Relaxed structures: Bi4Se3

In Bi4Se3, one Bi atom in 16 (6-fold site) was replaced by Na or Sc. All runs used one cell of 28 atoms, in which the atoms and the lattice relaxed.

Na substituting for Bi (6-fold site) in Bi4Se3 (R-3m), 1 in 16, relaxed in r2SCAN+D3(BJ) (our DFT code):
{"group": "R3m", "cell": {"a": 8.441, "c": 41.013}, "sites": [["Bi", "3a", 0, 0, 0.1427], ["Bi", "3a", 0, 0, 0.29], ["Bi", "3a", 0, 0, 0.8551], ["Bi", "9b", 0.0026, 0.5013, 0.2885], ["Bi", "9b", 0.0042, 0.5021, 0.8536], ["Bi", "9b", 0.0066, 0.5033, 0.7139], ["Bi", "9b", 0.1677, 0.3355, 0.4785], ["Na", "3a", 0, 0, 0.7104], ["Se", "3a", 0, 0, 0.4171], ["Se", "3a", 0, 0, 0.5832], ["Se", "3a", 0, 0, 0], ["Se", "9b", 0.0002, 0.5001, 0.9992], ["Se", "9b", 0.0019, 0.5009, 0.5842], ["Se", "9b", 0.17, 0.3399, 0.7493]]}

Na substituting for Bi (6-fold site) in Bi4Se3 (R-3m), 1 in 16, relaxed in rVV10 (our DFT code):
{"group": "R3m", "cell": {"a": 8.628, "c": 41.006}, "sites": [["Bi", "3a", 0, 0, 0.1442], ["Bi", "3a", 0, 0, 0.7106], ["Bi", "3a", 0, 0, 0.8574], ["Bi", "9b", 0.0024, 0.5012, 0.8553], ["Bi", "9b", 0.1679, 0.3357, 0.0455], ["Bi", "9b", 0.1684, 0.3368, 0.4792], ["Bi", "9b", 0.1694, 0.3388, 0.6191], ["Na", "3a", 0, 0, 0.2885], ["Se", "3a", 0, 0, 0.0002], ["Se", "3a", 0, 0, 0.4183], ["Se", "3a", 0, 0, 0.5817], ["Se", "9b", 0.0062, 0.5031, 0.5828], ["Se", "9b", 0.1667, 0.3334, 0.3339], ["Se", "9b", 0.1674, 0.3347, 0.7505]]}

Na substituting for Bi (6-fold site) in Bi4Se3 (R-3m), 1 in 16, relaxed in r2SCAN+D3(BJ)-ATM+SOC (our DFT code):
{"group": "R3m", "cell": {"a": 8.464, "c": 40.902}, "sites": [["Bi", "3a", 0, 0, 0.144], ["Bi", "3a", 0, 0, 0.7103], ["Bi", "3a", 0, 0, 0.8574], ["Bi", "9b", 0.002, 0.501, 0.8559], ["Bi", "9b", 0.1678, 0.3356, 0.4783], ["Bi", "9b", 0.1681, 0.3362, 0.0448], ["Bi", "9b", 0.1699, 0.3399, 0.6194], ["Na", "3a", 0, 0, 0.2899], ["Se", "3a", 0, 0, 0.4172], ["Se", "3a", 0, 0, 0.5825], ["Se", "3a", 0, 0, 0.9999], ["Se", "9b", 0.0009, 0.5004, 0.0009], ["Se", "9b", 0.0056, 0.5028, 0.5836], ["Se", "9b", 0.1672, 0.3345, 0.7499]]}

Na substituting for Bi (6-fold site) in Bi4Se3 (R-3m), 1 in 16, relaxed in SCAN+rVV10 (VASP):
{"group": "R3m", "cell": {"a": 8.444, "c": 40.558}, "sites": [["Bi", "3a", 0, 0, 0.1446], ["Bi", "3a", 0, 0, 0.7104], ["Bi", "3a", 0, 0, 0.8571], ["Bi", "9b", 0.0022, 0.5011, 0.8548], ["Bi", "9b", 0.1679, 0.3358, 0.0455], ["Bi", "9b", 0.1689, 0.3378, 0.4794], ["Bi", "9b", 0.1698, 0.3396, 0.6189], ["Na", "3a", 0, 0, 0.2895], ["Se", "3a", 0, 0, 0.0001], ["Se", "3a", 0, 0, 0.4183], ["Se", "3a", 0, 0, 0.5816], ["Se", "9b", 0.0003, 0.5001, 0.0007], ["Se", "9b", 0.0048, 0.5024, 0.583], ["Se", "9b", 0.1671, 0.3343, 0.7505]]}

Sc substituting for Bi (6-fold site) in Bi4Se3 (R-3m), 1 in 16, relaxed in r2SCAN+D3(BJ) (our DFT code):
{"group": "R3m", "cell": {"a": 8.487, "c": 40.818}, "sites": [["Bi", "3a", 0, 0, 0.1455], ["Bi", "3a", 0, 0, 0.7123], ["Bi", "3a", 0, 0, 0.8542], ["Bi", "9b", 0.0004, 0.5002, 0.8543], ["Bi", "9b", 0.1668, 0.3336, 0.4789], ["Bi", "9b", 0.1677, 0.3354, 0.6205], ["Bi", "9b", 0.1683, 0.3366, 0.0447], ["Sc", "3a", 0, 0, 0.2917], ["Se", "3a", 0, 0, 0.4157], ["Se", "3a", 0, 0, 0.5843], ["Se", "3a", 0, 0, 0], ["Se", "9b", 0.0075, 0.5037, 0.4148], ["Se", "9b", 0.0239, 0.512, 0.998], ["Se", "9b", 0.1767, 0.3534, 0.9209]]}

Sc substituting for Bi (6-fold site) in Bi4Se3 (R-3m), 1 in 16, relaxed in rVV10 (our DFT code):
{"group": "R3m", "cell": {"a": 8.677, "c": 40.524}, "sites": [["Bi", "3a", 0, 0, 0.1449], ["Bi", "3a", 0, 0, 0.7127], ["Bi", "3a", 0, 0, 0.8552], ["Bi", "9b", 0.0011, 0.5006, 0.855], ["Bi", "9b", 0.1672, 0.3344, 0.4786], ["Bi", "9b", 0.1676, 0.3352, 0.6196], ["Bi", "9b", 0.1681, 0.3362, 0.0457], ["Sc", "3a", 0, 0, 0.2909], ["Se", "3a", 0, 0, 0.4177], ["Se", "3a", 0, 0, 0.5824], ["Se", "3a", 0, 0, 0.9999], ["Se", "9b", 0.0075, 0.5038, 0.4166], ["Se", "9b", 0.0242, 0.5121, 0.9976], ["Se", "9b", 0.1782, 0.3564, 0.9191]]}

Sc substituting for Bi (6-fold site) in Bi4Se3 (R-3m), 1 in 16, relaxed in r2SCAN+D3(BJ)-ATM+SOC (our DFT code):
{"group": "R3m", "cell": {"a": 8.519, "c": 40.73}, "sites": [["Bi", "3a", 0, 0, 0.1449], ["Bi", "3a", 0, 0, 0.713], ["Bi", "3a", 0, 0, 0.8555], ["Bi", "9b", 0.001, 0.5005, 0.8554], ["Bi", "9b", 0.1671, 0.3341, 0.4785], ["Bi", "9b", 0.1678, 0.3355, 0.6205], ["Bi", "9b", 0.1685, 0.3369, 0.0443], ["Sc", "3a", 0, 0, 0.2917], ["Se", "3a", 0, 0, 0.416], ["Se", "3a", 0, 0, 0.5838], ["Se", "3a", 0, 0, 0.9997], ["Se", "9b", 0.0074, 0.5037, 0.4153], ["Se", "9b", 0.0248, 0.5124, 0.9974], ["Se", "9b", 0.1777, 0.3554, 0.9203]]}

Sc substituting for Bi (6-fold site) in Bi4Se3 (R-3m), 1 in 16, relaxed in SCAN+rVV10 (VASP):
{"group": "R3m", "cell": {"a": 8.511, "c": 39.917}, "sites": [["Bi", "3a", 0, 0, 0.1455], ["Bi", "3a", 0, 0, 0.2864], ["Bi", "3a", 0, 0, 0.8548], ["Bi", "9b", 0.0003, 0.5002, 0.8548], ["Bi", "9b", 0.0021, 0.5011, 0.7138], ["Bi", "9b", 0.0028, 0.5014, 0.2879], ["Bi", "9b", 0.167, 0.3339, 0.4787], ["Sc", "3a", 0, 0, 0.7084], ["Se", "3a", 0, 0, 0.0002], ["Se", "3a", 0, 0, 0.4177], ["Se", "3a", 0, 0, 0.5825], ["Se", "9b", 0.0217, 0.5109, 0.4143], ["Se", "9b", 0.1699, 0.3398, 0.9165], ["Se", "9b", 0.1781, 0.3562, 0.3355]]}

Sc substituting for Bi (6-fold site) in Bi4Se3 (R-3m), 1 in 16, relaxed in HSE06+D3(BJ) (our DFT code):
{"group": "R3m", "cell": {"a": 8.377, "c": 39.247}, "sites": [["Bi", "3a", 0, 0, 0.1446], ["Bi", "3a", 0, 0, 0.2871], ["Bi", "3a", 0, 0, 0.8559], ["Bi", "9b", 0.0012, 0.5006, 0.8551], ["Bi", "9b", 0.0016, 0.5008, 0.7136], ["Bi", "9b", 0.0026, 0.5013, 0.2875], ["Bi", "9b", 0.1675, 0.3349, 0.4784], ["Sc", "3a", 0, 0, 0.7093], ["Se", "3a", 0, 0, 0], ["Se", "3a", 0, 0, 0.4181], ["Se", "3a", 0, 0, 0.5819], ["Se", "9b", 0.0202, 0.5101, 0.4147], ["Se", "9b", 0.1702, 0.3404, 0.9162], ["Se", "9b", 0.1776, 0.3553, 0.3355]]}
